Relaxed structures: IrAl3

The crystal structure of IrAl3 was changed from Pmm2 to Pm-3m or P-6m2. The composition was held, and the atoms and the lattice relaxed within each structure's symmetry.

IrAl3 (Pmm2), relaxed in r2SCAN+rVV10 (VASP):
{"group": "Pmm2", "cell": {"a": 2.887, "b": 4.322, "c": 4.568}, "sites": [["Al", "1a", 0, 0, 0.1664], ["Al", "1c", 0.5, 0, 0.6716], ["Al", "1d", 0.5, 0.5, 0.3256], ["Ir", "1b", 0, 0.5, 0.8364]]}

IrAl3 (Pmm2), relaxed in PBE (CP2K):
{"group": "Pmm2", "cell": {"a": 2.915, "b": 4.36, "c": 4.605}, "sites": [["Al", "1a", 0, 0, 0.165], ["Al", "1c", 0.5, 0, 0.6695], ["Al", "1d", 0.5, 0.5, 0.3264], ["Ir", "1b", 0, 0.5, 0.8391]]}

IrAl3 (Pm-3m), relaxed in PBEsol (VASP):
{"group": "Pm-3m", "cell": {"a": 3.845}, "sites": [["Al", "3c", 0, 0.5, 0.5], ["Ir", "1a", 0, 0, 0]]}

IrAl3 (Pm-3m), relaxed in r2SCAN+rVV10 (VASP):
{"group": "Pm-3m", "cell": {"a": 3.839}, "sites": [["Al", "3c", 0, 0.5, 0.5], ["Ir", "1a", 0, 0, 0]]}

IrAl3 (P-6m2), relaxed in PBEsol (VASP):
{"group": "P-6m2", "cell": {"a": 2.887, "c": 8.414}, "sites": [["Al", "1a", 0, 0, 0], ["Al", "2i", "2/3", "1/3", 0.2693], ["Ir", "1b", 0, 0, 0.5]]}

IrAl3 (P-6m2), relaxed in r2SCAN+rVV10 (VASP):
{"group": "P-6m2", "cell": {"a": 2.877, "c": 8.386}, "sites": [["Al", "1a", 0, 0, 0], ["Al", "2i", "2/3", "1/3", 0.2679], ["Ir", "1b", 0, 0, 0.5]]}

IrAl3 (P-6m2), relaxed in PBE (CP2K):
{"group": "P-6m2", "cell": {"a": 2.904, "c": 8.466}, "sites": [["Al", "1a", 0, 0, 0], ["Al", "2i", "2/3", "1/3", 0.2682], ["Ir", "1b", 0, 0, 0.5]]}
